Relaxed structures: Sb4SSe3Te2

One point defect at a time was put into Sb4SSe3Te2: S-on-Sb antisite (site 2 of 4); Sb vacancy (site 3 of 4). The perfect cell has 30 atoms. Its lattice was held, and the atoms relaxed.

Sb4SSe3Te2 (Cm), relaxed in r2SCAN+D3(BJ) (VASP):
{"group": "Cm", "cell": {"a": 7.08, "b": 4.088, "c": 19.664, "beta": 96.89}, "sites": [["S", "2a", 0.1088, 0.5, 0.8275], ["Sb", "2a", 0.1965, 0, 0.5892], ["Sb", "2a", 0.2021, 0.5, 0.1066], ["Sb", "2a", 0.298, 0, 0.8948], ["Sb", "2a", 0.3005, 0.5, 0.4008], ["Se", "2a", 0.1078, 0, 0.3236], ["Se", "2a", 0.3948, 0, 0.1838], ["Se", "2a", 0.4981, 0, 0.4941], ["Te", "2a", 0.3936, 0.5, 0.6801], ["Te", "2a", 0.4997, 0.5, 0.9995]]}

A neutral S-on-Sb antisite (site 2 of 4) in Sb4SSe3Te2 (Cm), 30-atom cell, relaxed in r2SCAN+D3(BJ) (VASP):
30
Lattice="0.0001 7.0804 -0.0001 6.1318 -3.5401 -0.0001 -2.0434 -1.1798 -19.522" pbc="T T T"
Te 2.052 -1.182 -19.505
Te 0.002 2.368 -19.505
Te 4.084 2.358 -19.499
Sb -0.003 -0.002 -17.46
Sb 4.088 0.004 -17.458
Sb 2.047 3.538 -17.458
S 4.106 -2.374 -16.143
S 2.033 1.174 -16.14
S -0.003 4.743 -16.143
Te 2.17 -1.258 -13.261
Te 3.97 2.292 -13.26
Te -0.005 2.509 -13.261
S -0.001 -0.001 -12.596
Sb 4.089 0.001 -11.25
Sb 2.045 3.541 -11.25
Se 4.093 -2.367 -9.602
Se 2.04 1.178 -9.595
Se -0.003 4.728 -9.602
Sb 2.047 -1.185 -7.783
Sb -0.003 2.365 -7.783
Sb 4.075 2.353 -7.788
Se 0.001 0.001 -6.264
Se 4.086 -0.005 -6.277
Se 2.038 3.541 -6.277
Se 4.088 -2.357 -3.58
Se 2.051 1.184 -3.58
Se 0.002 4.719 -3.58
Sb 2.048 -1.181 -2.072
Sb 0.001 2.364 -2.072
Sb 4.086 2.359 -2.073

A neutral S-on-Sb antisite (site 2 of 4) in Sb4SSe3Te2 (Cm), 30-atom cell, relaxed in rev-vdW-DF2 (VASP):
30
Lattice="0.0037 7.1391 -0.0008 6.1845 -3.5663 -0.0008 -2.0592 -1.1889 -19.2236" pbc="T T T"
Te 2.068 -1.187 -19.184
Te 0.006 2.385 -19.184
Te 4.128 2.383 -19.19
Sb 0.001 0.001 -17.146
Sb 4.124 0 -17.133
Sb 2.062 3.571 -17.133
S 4.127 -2.376 -15.788
S 2.06 1.189 -15.782
S 0.006 4.762 -15.788
Te 4.04 2.332 -13.158
Te 2.15 -1.241 -13.149
Te 0.001 2.482 -13.149
S 0.003 0.002 -12.312
Sb 4.129 0.008 -11.14
Sb 2.071 3.572 -11.14
Se 4.141 -2.386 -9.488
Se 2.054 1.186 -9.479
Se 0.004 4.779 -9.488
Sb 4.109 2.373 -7.656
Sb 2.074 -1.197 -7.65
Sb 0.001 2.394 -7.65
Se 0.003 0.002 -6.117
Se 4.124 0 -6.123
Se 2.062 3.571 -6.123
Se 4.131 -2.378 -3.611
Se 2.065 1.192 -3.607
Se 0.006 4.767 -3.611
Sb 2.062 -1.189 -2.079
Sb 0.002 2.38 -2.079
Sb 4.129 2.384 -2.078

A neutral Sb vacancy (site 3 of 4) in Sb4SSe3Te2 (Cm), 30-atom cell, relaxed in r2SCAN+D3(BJ) (VASP):
29
Lattice="0.0001 7.0804 -0.0001 6.1318 -3.5401 -0.0001 -2.0434 -1.1798 -19.522" pbc="T T T"
Te 4.095 2.364 -19.434
Sb -0.078 -0.045 -17.464
Sb 4.091 0.099 -17.456
Sb 2.132 3.494 -17.456
S 4.085 -2.487 -16.134
S 2.157 1.246 -16.128
S -0.111 4.781 -16.134
Te 2.034 -1.181 -13.214
Te -0.006 2.352 -13.214
Te 4.083 2.357 -13.19
Sb -0.002 -0.001 -11.4
Sb 4.084 -0.013 -11.405
Sb 2.031 3.543 -11.405
Se 4.085 -2.381 -9.727
Se 2.047 1.182 -9.734
Se -0.02 4.729 -9.727
Sb 2.047 -1.171 -7.751
Sb 0.009 2.359 -7.751
Se 4.097 -0.2 -6.418
Se 0.202 0.116 -6.38
Se 1.875 3.648 -6.418
Se 4.038 -2.376 -3.625
Se 2.117 1.222 -3.634
Se -0.039 4.685 -3.625
Sb 2.117 -1.214 -2.121
Sb 4.037 2.331 -2.119
Sb 0.007 2.44 -2.121
Te 4.084 -0.018 -0.054
Te 2.027 3.545 -0.054

A neutral Sb vacancy (site 3 of 4) in Sb4SSe3Te2 (Cm), 30-atom cell, relaxed in rev-vdW-DF2 (VASP):
29
Lattice="0.0037 7.1391 -0.0008 6.1845 -3.5663 -0.0008 -2.0592 -1.1889 -19.2236" pbc="T T T"
Sb 0.001 0 -17.195
Sb 4.128 0.015 -17.197
Sb 2.077 3.568 -17.197
S 4.133 -2.383 -15.854
S 0.003 4.771 -15.854
S 2.088 1.205 -15.845
Te 2.064 -1.196 -13.06
Te -0.003 2.385 -13.06
Te 4.113 2.375 -13.064
Sb 0.009 0.005 -11.241
Sb 4.118 -0.019 -11.227
Sb 2.042 3.576 -11.227
Se 4.122 -2.377 -9.519
Se 2.048 1.182 -9.528
Se 0.003 4.758 -9.519
Sb 2.062 -1.187 -7.534
Sb 0.003 2.379 -7.534
Se 4.126 -0.096 -6.197
Se 0.112 0.064 -6.162
Se 1.98 3.621 -6.197
Se 4.121 -2.406 -3.695
Se 2.092 1.208 -3.693
Se -0.023 4.772 -3.695
Sb 2.065 -1.193 -2.162
Sb -0.001 2.384 -2.162
Sb 4.121 2.38 -2.164
Te 0.015 0.009 -0.02
Te 4.127 -0.007 -0.036
Te 2.057 3.578 -0.036
